Relaxed structures: Si5C

Hydrostatic pressure was applied to Si5C. The atoms and the lattice relaxed at each pressure.

Si5C (Imm2), relaxed in LDA (VASP):
{"group": "Imm2", "cell": {"a": 3.522, "b": 10.762, "c": 5.067}, "sites": [["C", "2b", 0, 0.5, 0.7491], ["Si", "2a", 0, 0, 0.4428], ["Si", "4d", 0, 0.1635, 0.7455], ["Si", "4d", 0, 0.3561, 0.5335]]}

Si5C (Imm2), relaxed in MS-B86bl (VASP):
{"group": "Imm2", "cell": {"a": 3.571, "b": 10.842, "c": 5.111}, "sites": [["C", "2b", 0, 0.5, 0.7474], ["Si", "2a", 0, 0, 0.4452], ["Si", "4d", 0, 0.1637, 0.7473], ["Si", "4d", 0, 0.3556, 0.5314]]}

Si5C (Imm2), relaxed in HSE06 (our DFT code):
{"group": "Imm2", "cell": {"a": 3.549, "b": 10.801, "c": 5.089}, "sites": [["C", "2b", 0, 0.5, 0.7478], ["Si", "2a", 0, 0, 0.4446], ["Si", "4d", 0, 0.1638, 0.7471], ["Si", "4d", 0, 0.3561, 0.5317]]}

Si5C (Imm2), relaxed in HSE12s (our DFT code):
{"group": "Imm2", "cell": {"a": 3.543, "b": 10.786, "c": 5.082}, "sites": [["C", "2b", 0, 0.5, 0.2524], ["Si", "2a", 0, 0, 0.5555], ["Si", "4d", 0, 0.1638, 0.2529], ["Si", "4d", 0, 0.3561, 0.4681]]}

Si5C (Imm2), at 1.5 GPa, relaxed in PBEsol (our DFT code):
{"group": "Imm2", "cell": {"a": 3.516, "b": 10.766, "c": 5.066}, "sites": [["C", "2b", 0, 0.5, 0.25], ["Si", "2a", 0, 0, 0.5575], ["Si", "4d", 0, 0.1635, 0.2552], ["Si", "4d", 0, 0.3562, 0.4661]]}

Si5C (Imm2), at 1.5 GPa, relaxed in LDA (VASP):
{"group": "Imm2", "cell": {"a": 3.504, "b": 10.726, "c": 5.048}, "sites": [["C", "2b", 0, 0.5, 0.7497], ["Si", "2a", 0, 0, 0.4426], ["Si", "4d", 0, 0.1635, 0.745], ["Si", "4d", 0, 0.3562, 0.5339]]}

Si5C (Imm2), at 1.5 GPa, relaxed in r2SCAN (our DFT code):
{"group": "Imm2", "cell": {"a": 3.538, "b": 10.783, "c": 5.076}, "sites": [["C", "2b", 0, 0.5, 0.7481], ["Si", "2a", 0, 0, 0.4451], ["Si", "4d", 0, 0.1638, 0.7464], ["Si", "4d", 0, 0.3558, 0.532]]}

Si5C (Imm2), at 1.5 GPa, relaxed in HSE06 (our DFT code):
{"group": "Imm2", "cell": {"a": 3.532, "b": 10.763, "c": 5.07}, "sites": [["C", "2b", 0, 0.5, 0.7484], ["Si", "2a", 0, 0, 0.4444], ["Si", "4d", 0, 0.1638, 0.7467], ["Si", "4d", 0, 0.3561, 0.5319]]}

Si5C (Imm2), at 1.5 GPa, relaxed in HSE12s (our DFT code):
{"group": "Imm2", "cell": {"a": 3.527, "b": 10.749, "c": 5.064}, "sites": [["C", "2b", 0, 0.5, 0.7482], ["Si", "2a", 0, 0, 0.4442], ["Si", "4d", 0, 0.1638, 0.7467], ["Si", "4d", 0, 0.3562, 0.5321]]}

Si5C (Imm2), at 3 GPa, relaxed in PBEsol (our DFT code):
{"group": "Imm2", "cell": {"a": 3.498, "b": 10.731, "c": 5.048}, "sites": [["C", "2b", 0, 0.5, 0.7505], ["Si", "2a", 0, 0, 0.4423], ["Si", "4d", 0, 0.1635, 0.7443], ["Si", "4d", 0, 0.3563, 0.5343]]}

Si5C (Imm2), at 3 GPa, relaxed in LDA (VASP):
{"group": "Imm2", "cell": {"a": 3.486, "b": 10.693, "c": 5.03}, "sites": [["C", "2b", 0, 0.5, 0.7502], ["Si", "2a", 0, 0, 0.4424], ["Si", "4d", 0, 0.1635, 0.7444], ["Si", "4d", 0, 0.3562, 0.5342]]}

Si5C (Imm2), at 3 GPa, relaxed in r2SCAN (our DFT code):
{"group": "Imm2", "cell": {"a": 3.522, "b": 10.746, "c": 5.056}, "sites": [["C", "2b", 0, 0.5, 0.7487], ["Si", "2a", 0, 0, 0.4447], ["Si", "4d", 0, 0.1637, 0.746], ["Si", "4d", 0, 0.3558, 0.5323]]}

Si5C (Imm2), at 3 GPa, relaxed in HSE06 (our DFT code):
{"group": "Imm2", "cell": {"a": 3.518, "b": 10.726, "c": 5.05}, "sites": [["C", "2b", 0, 0.5, 0.749], ["Si", "2a", 0, 0, 0.444], ["Si", "4d", 0, 0.1638, 0.7463], ["Si", "4d", 0, 0.3561, 0.5322]]}

Si5C (Imm2), at 3 GPa, relaxed in HSE12s (our DFT code):
{"group": "Imm2", "cell": {"a": 3.513, "b": 10.713, "c": 5.044}, "sites": [["C", "2b", 0, 0.5, 0.7488], ["Si", "2a", 0, 0, 0.4438], ["Si", "4d", 0, 0.1637, 0.7463], ["Si", "4d", 0, 0.3562, 0.5323]]}

Si5C (Imm2), at 4.5 GPa, relaxed in PBEsol (our DFT code):
{"group": "Imm2", "cell": {"a": 3.48, "b": 10.699, "c": 5.03}, "sites": [["C", "2b", 0, 0.5, 0.751], ["Si", "2a", 0, 0, 0.4422], ["Si", "4d", 0, 0.1636, 0.7438], ["Si", "4d", 0, 0.3563, 0.5346]]}

Si5C (Imm2), at 4.5 GPa, relaxed in LDA (VASP):
{"group": "Imm2", "cell": {"a": 3.468, "b": 10.662, "c": 5.013}, "sites": [["C", "2b", 0, 0.5, 0.7507], ["Si", "2a", 0, 0, 0.4422], ["Si", "4d", 0, 0.1635, 0.7439], ["Si", "4d", 0, 0.3562, 0.5346]]}

Si5C (Imm2), at 4.5 GPa, relaxed in r2SCAN (our DFT code):
{"group": "Imm2", "cell": {"a": 3.507, "b": 10.711, "c": 5.038}, "sites": [["C", "2b", 0, 0.5, 0.2507], ["Si", "2a", 0, 0, 0.5556], ["Si", "4d", 0, 0.1637, 0.2544], ["Si", "4d", 0, 0.3559, 0.4674]]}

Si5C (Imm2), at 4.5 GPa, relaxed in HSE06 (our DFT code):
{"group": "Imm2", "cell": {"a": 3.503, "b": 10.692, "c": 5.032}, "sites": [["C", "2b", 0, 0.5, 0.7495], ["Si", "2a", 0, 0, 0.4438], ["Si", "4d", 0, 0.1638, 0.7459], ["Si", "4d", 0, 0.3562, 0.5324]]}

Si5C (Imm2), at 4.5 GPa, relaxed in HSE12s (our DFT code):
{"group": "Imm2", "cell": {"a": 3.498, "b": 10.679, "c": 5.027}, "sites": [["C", "2b", 0, 0.5, 0.2507], ["Si", "2a", 0, 0, 0.5564], ["Si", "4d", 0, 0.1637, 0.254], ["Si", "4d", 0, 0.3563, 0.4674]]}

Si5C (Imm2), at 6 GPa, relaxed in PBEsol (our DFT code):
{"group": "Imm2", "cell": {"a": 3.463, "b": 10.671, "c": 5.013}, "sites": [["C", "2b", 0, 0.5, 0.7515], ["Si", "2a", 0, 0, 0.4421], ["Si", "4d", 0, 0.1636, 0.7432], ["Si", "4d", 0, 0.3563, 0.535]]}

Si5C (Imm2), at 6 GPa, relaxed in LDA (VASP):
{"group": "Imm2", "cell": {"a": 3.451, "b": 10.632, "c": 4.996}, "sites": [["C", "2b", 0, 0.5, 0.7511], ["Si", "2a", 0, 0, 0.4421], ["Si", "4d", 0, 0.1635, 0.7434], ["Si", "4d", 0, 0.3563, 0.535]]}

Si5C (Imm2), at 6 GPa, relaxed in r2SCAN (our DFT code):
{"group": "Imm2", "cell": {"a": 3.492, "b": 10.678, "c": 5.021}, "sites": [["C", "2b", 0, 0.5, 0.2502], ["Si", "2a", 0, 0, 0.5559], ["Si", "4d", 0, 0.1637, 0.2548], ["Si", "4d", 0, 0.3559, 0.4671]]}

Si5C (Imm2), at 6 GPa, relaxed in MS-B86bl (VASP):
{"group": "Imm2", "cell": {"a": 3.505, "b": 10.697, "c": 5.034}, "sites": [["C", "2b", 0, 0.5, 0.2501], ["Si", "2a", 0, 0, 0.5563], ["Si", "4d", 0, 0.1636, 0.2544], ["Si", "4d", 0, 0.3558, 0.4674]]}

Si5C (Imm2), at 6 GPa, relaxed in HSE06 (our DFT code):
{"group": "Imm2", "cell": {"a": 3.488, "b": 10.658, "c": 5.016}, "sites": [["C", "2b", 0, 0.5, 0.25], ["Si", "2a", 0, 0, 0.5565], ["Si", "4d", 0, 0.1637, 0.2544], ["Si", "4d", 0, 0.3562, 0.4674]]}

Si5C (Imm2), at 6 GPa, relaxed in HSE12s (our DFT code):
{"group": "Imm2", "cell": {"a": 3.484, "b": 10.647, "c": 5.01}, "sites": [["C", "2b", 0, 0.5, 0.2502], ["Si", "2a", 0, 0, 0.5567], ["Si", "4d", 0, 0.1637, 0.2544], ["Si", "4d", 0, 0.3563, 0.4672]]}
